Relaxed structures: HfSe2

Sheets with different numbers of (0001) layers were taken from layered HfSe2, stacked as in the bulk. Each sheet stands free in vacuum, and its atoms and in-plane lattice relaxed.

HfSe2 (R-3m), relaxed in r2SCAN+D3(BJ) (our DFT code):
{"group": "R-3m", "cell": {"a": 3.754, "c": 19.055}, "sites": [["Hf", "3a", 0, 0, 0], ["Se", "6c", 0, 0, 0.2517]]}

HfSe2 (R-3m), relaxed in SCAN+rVV10 (VASP):
{"group": "R-3m", "cell": {"a": 3.74, "c": 19.089}, "sites": [["Hf", "3a", 0, 0, 0], ["Se", "6c", 0, 0, 0.2521]]}

A sheet of HfSe2 (R-3m), 1 layer, relaxed in HSE06+D3 (VASP):
3
Lattice="3.7427 0 0 -1.8713 3.2412 0 0 0 16.1719" pbc="T T F"
Se 1.871 1.08 6.529
Hf 0 0 8.086
Se 0 2.161 9.643

A sheet of HfSe2 (R-3m), 1 layer, relaxed in rVV10 (our DFT code):
3
Lattice="3.7986 0 0 -1.8993 3.2897 0 0 0 16.1719" pbc="T T F"
Se 1.899 1.097 6.501
Hf 0 0 8.086
Se 0 2.193 9.67

A sheet of HfSe2 (R-3m), 1 layer, relaxed in r2SCAN+D3(BJ) (our DFT code):
3
Lattice="3.7606 0 0 -1.8803 3.2568 0 0 0 16.1719" pbc="T T F"
Se 1.88 1.086 6.53
Hf 0 0 8.086
Se 0 2.171 9.642

A sheet of HfSe2 (R-3m), 1 layer, relaxed in LDA (VASP):
3
Lattice="3.6809 0 0 -1.8404 3.1877 0 0 0 16.1719" pbc="T T F"
Se 1.84 1.063 6.527
Hf 0 0 8.086
Se 0 2.125 9.645

A sheet of HfSe2 (R-3m), 1 layer, relaxed in SCAN+rVV10 (VASP):
3
Lattice="3.738 0 0 -1.869 3.2372 0 0 0 16.1719" pbc="T T F"
Se 1.869 1.079 6.535
Hf 0 0 8.086
Se 0 2.158 9.637

A sheet of HfSe2 (R-3m), 2 layers, relaxed in HSE06+D3 (VASP):
6
Lattice="3.7395 0 0 -1.8698 3.2385 0 0 0 22.5159" pbc="T T F"
Se 1.87 1.08 6.433
Hf 0 0 7.991
Se 0 2.159 9.548
Se 0 0 12.968
Hf 0 2.159 14.524
Se 1.87 1.08 16.082

A sheet of HfSe2 (R-3m), 2 layers, relaxed in rVV10 (our DFT code):
6
Lattice="3.7981 0 0 -1.8991 3.2893 0 0 0 22.5159" pbc="T T F"
Se 1.899 1.096 6.494
Hf 0 0 8.078
Se 0 2.193 9.664
Se 0 0 12.852
Hf 0 2.193 14.437
Se 1.899 1.096 16.022

A sheet of HfSe2 (R-3m), 2 layers, relaxed in r2SCAN+D3(BJ) (our DFT code):
6
Lattice="3.7576 0 0 -1.8788 3.2542 0 0 0 22.5159" pbc="T T F"
Se 1.879 1.085 6.516
Hf 0 0 8.072
Se 0 2.169 9.628
Se 0 0 12.888
Hf 0 2.169 14.444
Se 1.879 1.085 16

A sheet of HfSe2 (R-3m), 2 layers, relaxed in LDA (VASP):
6
Lattice="3.6799 0 0 -1.8399 3.1869 0 0 0 22.5159" pbc="T T F"
Se 1.84 1.062 6.592
Hf 0 0 8.151
Se 0 2.125 9.715
Se 0 0 12.801
Hf 0 2.125 14.365
Se 1.84 1.062 15.924

A sheet of HfSe2 (R-3m), 2 layers, relaxed in SCAN+rVV10 (VASP):
6
Lattice="3.7372 0 0 -1.8686 3.2365 0 0 0 22.5159" pbc="T T F"
Se 1.869 1.079 6.453
Hf 0 0 8.002
Se 0 2.158 9.557
Se 0 0 12.959
Hf 0 2.158 14.514
Se 1.869 1.079 16.063

A sheet of HfSe2 (R-3m), 4 layers, relaxed in HSE06+D3 (VASP):
12
Lattice="3.7388 0 0 -1.8694 3.2379 0 0 0 35.2039" pbc="T T F"
Se 1.869 1.079 6.255
Hf 0 0 7.813
Se 0 2.159 9.369
Se 0 0 12.789
Hf 0 2.159 14.345
Se 1.869 1.079 15.901
Se 0 2.159 19.303
Hf 1.869 1.079 20.859
Se 0 0 22.415
Se 1.869 1.079 25.834
Hf 0 0 27.391
Se 0 2.159 28.949

A sheet of HfSe2 (R-3m), 4 layers, relaxed in rVV10 (our DFT code):
12
Lattice="3.7995 0 0 -1.8997 3.2904 0 0 0 35.2039" pbc="T T F"
Se 1.9 1.097 6.523
Hf 0 0 8.108
Se 0 2.194 9.693
Se 0 0 12.856
Hf 0 2.194 14.441
Se 1.9 1.097 16.025
Se 0 2.194 19.179
Hf 1.9 1.097 20.763
Se 0 0 22.348
Se 1.9 1.097 25.51
Hf 0 0 27.096
Se 0 2.194 28.68

A sheet of HfSe2 (R-3m), 4 layers, relaxed in r2SCAN+D3(BJ) (our DFT code):
12
Lattice="3.7561 0 0 -1.8781 3.2529 0 0 0 35.2039" pbc="T T F"
Se 1.878 1.084 6.508
Hf 0 0 8.064
Se 0 2.169 9.62
Se 0 0 12.872
Hf 0 2.169 14.427
Se 1.878 1.084 15.981
Se 0 2.169 19.222
Hf 1.878 1.084 20.777
Se 0 0 22.332
Se 1.878 1.084 25.584
Hf 0 0 27.14
Se 0 2.169 28.696

A sheet of HfSe2 (R-3m), 4 layers, relaxed in LDA (VASP):
12
Lattice="3.6794 0 0 -1.8397 3.1865 0 0 0 35.2039" pbc="T T F"
Se 1.84 1.062 6.727
Hf 0 0 8.286
Se 0 2.124 9.85
Se 0 0 12.933
Hf 0 2.124 14.497
Se 1.84 1.062 16.06
Se 0 2.124 19.144
Hf 1.84 1.062 20.707
Se 0 0 22.271
Se 1.84 1.062 25.353
Hf 0 0 26.918
Se 0 2.124 28.477

A sheet of HfSe2 (R-3m), 4 layers, relaxed in SCAN+rVV10 (VASP):
12
Lattice="3.7392 0 0 -1.8696 3.2382 0 0 0 35.2039" pbc="T T F"
Se 1.87 1.079 6.471
Hf 0 0 8.021
Se 0 2.159 9.573
Se 0 0 12.863
Hf 0 2.159 14.414
Se 1.87 1.079 15.964
Se 0 2.159 19.24
Hf 1.87 1.079 20.79
Se 0 0 22.341
Se 1.87 1.079 25.631
Hf 0 0 27.182
Se 0 2.159 28.733
